Relaxed structures: W3MoC2

One point defect at a time was put into W3MoC2: C vacancy (site 2 of 4); H interstitial. The perfect cell has 36 atoms. Its lattice was held, and the atoms relaxed.

W3MoC2 (P2/m), relaxed in r2SCAN+SOC:
{"group": "P2/m", "cell": {"a": 7.04, "b": 3.016, "c": 7.064, "beta": 96.65}, "sites": [["C", "1a", 0, 0, 0], ["C", "1e", 0.5, 0.5, 0], ["C", "1f", 0, 0.5, 0.5], ["C", "1g", 0.5, 0, 0.5], ["Mo", "2m", 0.0509, 0, 0.7075], ["W", "2m", 0.4514, 0, 0.7912], ["W", "2n", 0.2081, 0.5, 0.052], ["W", "2n", 0.2905, 0.5, 0.4503]]}

A neutral C vacancy (site 2 of 4) in W3MoC2 (P2/m), 36-atom cell, relaxed in r2SCAN:
{"group": "P2/m", "cell": {"a": 7.041, "b": 9.051, "c": 7.062, "beta": 96.64}, "sites": [["C", "1b", 0, 0.5, 0], ["C", "1c", 0, 0, 0.5], ["C", "1h", 0.5, 0.5, 0.5], ["C", "2i", 0, 0.1654, 0], ["C", "2j", 0.5, 0.3313, 0], ["C", "2k", 0, 0.3336, 0.5], ["C", "2l", 0.5, 0.1647, 0.5], ["Mo", "2n", 0.051, 0.5, 0.7082], ["Mo", "4o", 0.0513, 0.1661, 0.7077], ["W", "2m", 0.2148, 0, 0.0441], ["W", "2m", 0.2913, 0, 0.4453], ["W", "2n", 0.4507, 0.5, 0.7913], ["W", "4o", 0.2095, 0.3312, 0.0517], ["W", "4o", 0.2908, 0.332, 0.4524], ["W", "4o", 0.4499, 0.1609, 0.7938]]}

A neutral C vacancy (site 2 of 4) in W3MoC2 (P2/m), 36-atom cell, relaxed in PBEsol:
{"group": "P2/m", "cell": {"a": 7.014, "b": 9.011, "c": 7.027, "beta": 96.39}, "sites": [["C", "1b", 0, 0.5, 0], ["C", "1c", 0, 0, 0.5], ["C", "1h", 0.5, 0.5, 0.5], ["C", "2i", 0, 0.1651, 0], ["C", "2j", 0.5, 0.331, 0], ["C", "2k", 0, 0.3336, 0.5], ["C", "2l", 0.5, 0.1649, 0.5], ["Mo", "2n", 0.0504, 0.5, 0.7081], ["Mo", "4o", 0.0505, 0.1663, 0.7074], ["W", "2m", 0.2146, 0, 0.0441], ["W", "2m", 0.2913, 0, 0.446], ["W", "2n", 0.4506, 0.5, 0.7916], ["W", "4o", 0.2094, 0.3312, 0.0509], ["W", "4o", 0.291, 0.3321, 0.4525], ["W", "4o", 0.4503, 0.1609, 0.7937]]}

A neutral C vacancy (site 2 of 4) in W3MoC2 (P2/m), 36-atom cell, relaxed in r2SCAN+SOC:
{"group": "P2/m", "cell": {"a": 7.04, "b": 9.048, "c": 7.064, "beta": 96.65}, "sites": [["C", "1b", 0, 0.5, 0], ["C", "1c", 0, 0, 0.5], ["C", "1h", 0.5, 0.5, 0.5], ["C", "2i", 0, 0.1654, 0], ["C", "2j", 0.5, 0.3313, 0], ["C", "2k", 0, 0.3337, 0.5], ["C", "2l", 0.5, 0.1647, 0.5], ["Mo", "2n", 0.0506, 0.5, 0.7083], ["Mo", "4o", 0.0508, 0.1662, 0.7077], ["W", "2m", 0.2147, 0, 0.0437], ["W", "2m", 0.2914, 0, 0.4455], ["W", "2n", 0.4513, 0.5, 0.7912], ["W", "4o", 0.2096, 0.3312, 0.0513], ["W", "4o", 0.2909, 0.332, 0.4528], ["W", "4o", 0.4502, 0.1611, 0.7938]]}

A neutral H interstitial in W3MoC2 (P2/m), 36-atom cell, relaxed in r2SCAN:
37
Lattice="0.797 0 -6.9961 -7.0624 0 0.0175 0 9.0509 0" pbc="T T T"
C -6.265 3.02 -6.969
C 0.796 6.034 -6.988
C -6.265 9.048 -6.969
Mo -1.316 0.003 -6.655
Mo -1.316 3.013 -6.655
Mo -1.315 6.034 -6.635
W -6.064 1.508 -5.514
W -6.061 4.529 -5.521
W -6.061 7.539 -5.521
H -1.202 1.508 -5.223
W -3.318 1.508 -4.969
W -3.315 4.528 -4.959
W -3.315 7.54 -4.959
W -1.029 3.02 -3.806
W -1.03 6.034 -3.836
W -1.029 9.048 -3.806
C -3.129 3.02 -3.5
C -6.657 4.531 -3.472
C -3.13 6.034 -3.498
C -6.657 7.537 -3.472
C -3.129 9.048 -3.5
C -6.628 1.508 -3.443
W -5.216 3.028 -3.14
W -5.222 6.034 -3.139
W -5.216 9.039 -3.14
W -2.94 1.508 -2.034
W -2.94 4.531 -2.027
W -2.94 7.537 -2.027
W -0.208 4.529 -1.451
W -0.208 7.539 -1.451
W -0.21 1.508 -1.448
Mo -4.964 3.03 -0.353
Mo -4.964 9.038 -0.353
Mo -4.96 6.034 -0.349
C -3.572 1.508 -0.037
C -3.534 4.531 0.001
C -3.534 7.537 0.001

A neutral H interstitial in W3MoC2 (P2/m), 36-atom cell, relaxed in PBEsol:
37
Lattice="0.7782 0 -6.9706 -7.027 0 0.0026 0 9.0112 0" pbc="T T T"
C 0.777 3.007 -6.962
C 0.776 6.007 -6.964
C 0.777 9.008 -6.962
Mo -1.324 0.002 -6.638
Mo -1.324 3.002 -6.638
Mo -1.323 6.007 -6.619
W -6.05 1.502 -5.509
W -6.047 4.51 -5.515
W -6.047 7.505 -5.515
H -1.173 1.502 -5.235
W -3.311 1.502 -4.955
W -3.309 4.509 -4.947
W -3.309 7.506 -4.947
W -1.032 3.008 -3.798
W -1.034 6.007 -3.826
W -1.032 9.007 -3.798
C -3.122 3.006 -3.493
C -6.632 4.511 -3.476
C -3.123 6.007 -3.49
C -6.632 7.504 -3.476
C -3.122 9.009 -3.493
C -6.609 1.502 -3.449
W -5.2 3.013 -3.138
W -5.206 6.007 -3.139
W -5.2 9.002 -3.138
W -2.933 1.502 -2.033
W -2.934 4.511 -2.027
W -2.934 7.504 -2.027
W -0.206 1.502 -1.442
W -0.204 4.51 -1.446
W -0.204 7.505 -1.446
Mo -4.94 3.015 -0.356
Mo -4.936 6.007 -0.352
Mo -4.94 9 -0.356
C -3.549 1.502 -0.037
C -3.517 4.511 -0.005
C -3.517 7.504 -0.005

A neutral H interstitial in W3MoC2 (P2/m), 36-atom cell, relaxed in r2SCAN+SOC:
37
Lattice="0.7976 0 -6.9943 -7.0639 0 0.018 0 9.0478 0" pbc="T T T"
C 0.796 3.019 -6.984
C 0.795 6.032 -6.986
C 0.796 9.045 -6.984
Mo -1.316 0.004 -6.653
Mo -1.316 3.012 -6.653
Mo -1.315 6.032 -6.634
W -6.068 1.508 -5.51
W -6.064 4.527 -5.517
W -6.064 7.536 -5.517
H -1.165 1.508 -5.249
W -3.316 1.508 -4.967
W -3.314 4.526 -4.957
W -3.314 7.538 -4.957
W -1.031 3.019 -3.804
W -1.032 6.032 -3.833
W -1.031 9.045 -3.804
C -3.13 3.018 -3.498
C -6.66 4.529 -3.471
C -3.131 6.032 -3.496
C -6.66 7.534 -3.471
C -3.13 9.046 -3.498
C -6.631 1.508 -3.44
W -5.217 3.027 -3.14
W -5.224 6.032 -3.14
W -5.217 9.037 -3.14
W -2.944 1.508 -2.033
W -2.945 4.53 -2.026
W -2.945 7.534 -2.026
W -0.206 4.528 -1.451
W -0.206 7.536 -1.451
W -0.208 1.508 -1.447
Mo -4.967 3.029 -0.35
Mo -4.963 6.032 -0.344
Mo -4.967 9.035 -0.35
C -3.574 1.508 -0.036
C -3.536 4.529 0.002
C -3.536 7.535 0.002
